Computed properties of CrPt6Tl (P4/mmm)

This crystal was modelled from CrPt6In (P4/mmm) by replacing In by Pb, then replacing Pb by Tl.

Method
The geometry is from PBEsol (VASP, 500 eV cutoff) under symmetry constraints. Values from the machine-learned potential SevenNet-l3i5 follow a separate relaxation.

Computing times, on virtual CPUs of a shared Intel Xeon server
Method | k-points | One run
PBEsol (VASP) | 9×9×5 | not given
OFR2 (VASP) | 9×9×5 | not given
revTPSS (VASP) | 9×9×5 | not given
SevenNet-l3i5 | n/a | under 1 s on 1 CPU
PBEsol+DMFT (w2dynamics) | 10×10×6 | 8 min on 8 CPUs
One run is the wall time to compute the 8-atom cell from scratch, at fixed geometry with those k-points, plus any analysis of its bands, orbitals and charges, which differs between methods. DMFT's k-points and times are for primitive cells, which can have fewer atoms, and one run covers its bands and all the iterations of its loop.

The anisotropy is the energy with the spins across an axis, as a mean over such directions, less that with them along it. Here that axis is the crystal's main axis of symmetry. It is the spin-orbit part alone, with no dipolar or shape energy, for a perfectly ordered crystal at 0 K, from the magnetic force theorem on a finer k-mesh than the one listed (in the first method, 16×16×8). In tests on 17 metals, PBEsol gave the measured sign for 16, but came within a factor of two for only 10. Bulk CrPt6Tl was computed with parallel spins. At its relaxed geometry under PBEsol, one antiparallel start ends about 55 meV per magnetic atom higher, and no other order was tried.

Properties
Property | Method and value
Formation energy (eV/atom) | PBEsol gives −0.130, SevenNet-l3i5 gives −0.188
Spin moment per atom (μB) | PBEsol gives 0.29
Volume per atom (Å³) | PBEsol gives 15.41, SevenNet-l3i5 gives 16.13
Magnetocrystalline anisotropy (positive for an easy axis), in meV/atom | PBEsol gives −0.017

It has no band gap in PBEsol, and the states at the Fermi level are mainly Pt d and Cr d. In GPAW, PBEsol gives a magnetocrystalline anisotropy (positive for an easy axis) of −0.089 meV/atom. WC in the program GPAW disagrees on the magnetocrystalline anisotropy (positive for an easy axis), giving −0.098 meV/atom. Dynamical mean-field theory (PBEsol+DMFT in w2dynamics; U = 4.5 eV and J = 0.7 eV on Cr d) describes the paramagnet at 600 K. Such results depend on U and J. The paramagnet is a bad metal, in which d electrons of Cr scatter too strongly to form quasiparticles, so it has no mass enhancement. It has unscreened d moments of up to 3.2 μB.

Stability
At 0 K, SevenNet-l3i5 finds no imaginary vibration in a supercell of 32 atoms.

Structure
The crystal is tetragonal (P4/mmm). Its primitive cell in extended XYZ format, in Å:
8
Lattice="3.9415 0 0 0 3.9415 0 0 0 7.9361" pbc="T T T"
Cr 0 0 0
Tl 0 0 3.968
Pt 1.971 1.971 0
Pt 1.971 1.971 3.968
Pt 0 1.971 1.844
Pt 0 1.971 6.092
Pt 1.971 0 1.844
Pt 1.971 0 6.092